Relaxed structures: Cd2PCl

The amount of Bi in Cd2PCl was varied, by putting it in place of one Cd atom (3-fold site) in cells of 36, 24 and 12 atoms. In each cell the atoms and the lattice relaxed.

Bi substituting for Cd (3-fold site) in Cd2PCl (P3m1), 5.56% Bi, relaxed in PBE+D3(BJ) (VASP):
{"group": "R3m", "cell": {"a": 12.86, "c": 21.036}, "sites": [["Bi", "3a", 0, 0, 0.1116], ["Cd", "3a", 0, 0, 0.4324], ["Cd", "3a", 0, 0, 0.7444], ["Cd", "9b", 0.216, 0.108, 0.9446], ["Cd", "9b", 0.2172, 0.4343, 0.9764], ["Cd", "9b", 0.218, 0.436, 0.2864], ["Cd", "18c", 0.0035, 0.3335, 0.7571], ["Cl", "3a", 0, 0, 0.2667], ["Cl", "3a", 0, 0, 0.5715], ["Cl", "3a", 0, 0, 0.8876], ["Cl", "18c", 0.0173, 0.3364, 0.9006], ["P", "9b", 0.2173, 0.1086, 0.0616], ["P", "9b", 0.2207, 0.4414, 0.094], ["P", "9b", 0.2216, 0.4432, 0.4043]]}

Bi substituting for Cd (3-fold site) in Cd2PCl (P3m1), 8.33% Bi, relaxed in PBE+D3(BJ) (VASP):
{"group": "P31m", "cell": {"a": 7.427, "c": 14.247}, "sites": [["Bi", "1a", 0, 0, 0.9948], ["Cd", "1a", 0, 0, 0.542], ["Cd", "2b", "1/3", "2/3", 0.0322], ["Cd", "2b", "1/3", "2/3", 0.526], ["Cd", "3c", 0, 0.6389, 0.7169], ["Cd", "3c", 0, 0.6765, 0.2428], ["Cl", "1a", 0, 0, 0.3256], ["Cl", "1a", 0, 0, 0.773], ["Cl", "2b", "1/3", "2/3", 0.3145], ["Cl", "2b", "1/3", "2/3", 0.8204], ["P", "3c", 0, 0.6645, 0.5444], ["P", "3c", 0, 0.6709, 0.0681]]}

Bi substituting for Cd (3-fold site) in Cd2PCl (P3m1), 16.7% Bi, relaxed in PBE+D3(BJ) (VASP):
{"group": "P31m", "cell": {"a": 7.302, "c": 7.587}, "sites": [["Bi", "1a", 0, 0, 0.0023], ["Cd", "2b", "1/3", "2/3", 0.95], ["Cd", "3c", 0, 0.6493, 0.5382], ["Cl", "1a", 0, 0, 0.4326], ["Cl", "2b", "1/3", "2/3", 0.3549], ["P", "3c", 0, 0.6671, 0.8676]]}
